Relaxed structures: Ti2MnOs

In Ti2MnOs, a fraction x of the Os atoms was replaced by Be. Every composition used one cell of 16 atoms with 4 of these sites, and the atoms and the lattice relaxed.

Ti4Mn2BeOs (P4/mmm), relaxed in PBE:
{"group": "P4/mmm", "cell": {"a": 4.272, "c": 5.977}, "sites": [["Be", "1a", 0, 0, 0], ["Mn", "1b", 0, 0, 0.5], ["Mn", "1c", 0.5, 0.5, 0], ["Os", "1d", 0.5, 0.5, 0.5], ["Ti", "4i", 0, 0.5, 0.2478]]}

Ti2MnBe (Fm-3m), relaxed in PBE:
{"group": "Fm-3m", "cell": {"a": 5.933}, "sites": [["Be", "4a", 0, 0, 0], ["Mn", "4b", 0, 0, 0.5], ["Ti", "8c", 0.25, 0.25, 0.25]]}
